Y2HfScZn12 (P-6m2)

Y2HfScZn12 was modelled from YZrZn6 (P-6m2) by replacing 50% of the Zr by Hf in an ordered pattern, then replacing Zr by Sc.

r2SCAN: meta-GGA DFT (VASP), gave the structure
PBEsol: plane-wave DFT (VASP), relaxed for itself
MACE-MPA-0: machine-learned potential, relaxed for itself
OFR2: meta-GGA DFT (VASP), at the r2SCAN geometry

Computing times, on virtual CPUs of a shared Intel Xeon server
Method | k-points | One run
r2SCAN (VASP) | 6×6×4 | 3.3 min on 16 CPUs
PBEsol (VASP) | 6×6×4 | 2.7 min on 4 CPUs
OFR2 (VASP) | 6×6×4 | 2.9 min on 8 CPUs
rSCAN (VASP) | 6×6×4 | 5.5 min on 8 CPUs
MACE-MPA-0 | n/a | under 1 s on 1 CPU
One run is the wall time to compute the 16-atom cell from scratch, at fixed geometry with those k-points, plus any analysis of its bands, orbitals and charges, which differs between methods.

Optical values are for the mean permittivity over polarisations, from direct transitions, broadened by 0.1 eV or more, and lack excitons, local fields and phonons. They have a k-mesh of their own (8×8×6), which can leave them a few per cent off. Free electrons have Gaussian fillings of 0.2 eV here, and an assumed damping of 0.1 eV. In tests on known metals, the reflectance of orange or red light was typically 5 points off, but up to 30 in coloured ones such as copper and gold. In tests on known crystals, the index and extinction at 193 nm were typically 0.1 off, and at times 0.6. OFR2 is an orbital-free form of r2SCAN, made for metals, which takes the density's Laplacian in place of the kinetic energy density. The density of states is a broadened average over interpolated bands, and can be 20% or more from the value at the Fermi level itself.

The crystal is hexagonal (P-6m2). Its primitive cell in POSCAR format:
Y2HfScZn12
1.0
6.0233 0 0
-3.0117 5.2164 0
0 0 8.6678
Zn Y Hf Sc
12 2 1 1
Direct
0.51 0.49 0.0011
0.51 0.49 0.4989
0.98 0.49 0.0011
0.98 0.49 0.4989
0.51 0.02 0.0011
0.51 0.02 0.4989
0.8154 0.1846 0.25
0.8157 0.1843 0.75
0.3693 0.1846 0.25
0.3687 0.1843 0.75
0.8154 0.6307 0.25
0.8157 0.6313 0.75
0 0 0.0004
0 0 0.4996
0.3333 0.6667 0.25
0.3333 0.6667 0.75

Formation energy (eV/atom): r2SCAN gives −0.300, PBEsol gives −0.284, MACE-MPA-0 gives −0.281
Volume per atom (Å³): r2SCAN gives 17.02, PBEsol gives 16.63, MACE-MPA-0 gives 17.50
Reflectance at 589 nm (%): r2SCAN gives 62.1, PBEsol gives 57.9
Refractive index at 589 nm: r2SCAN gives 1.97, PBEsol gives 2.18
Extinction coefficient at 193 nm: r2SCAN gives 2.35, PBEsol gives 2.42
Density of states within 0.4 eV of E_F (states/eV per atom): r2SCAN gives 0.41, PBEsol gives 0.44, OFR2 gives 0.45

It has no band gap in r2SCAN.

At 0 K, MACE-MPA-0 finds almost no stiffness against one strain.